Relaxed structures: PrNi2Sb2

In PrNi2Sb2, every Ni atom was replaced by Co, Ru or Pd. Each began in the structure of PrNi2Sb2, and the atoms and the lattice relaxed within its symmetry.

PrPd2Sb2 (I4/mmm), held on the lattice of PrNi2Sb2, spin-polarized, relaxed in PBE:
{"group": "I4/mmm", "cell": {"a": 4.357, "c": 10.846}, "sites": [["Pd", "4d", 0, 0.5, 0.25], ["Pr", "2a", 0, 0, 0], ["Sb", "4e", 0, 0, 0.3767]]}
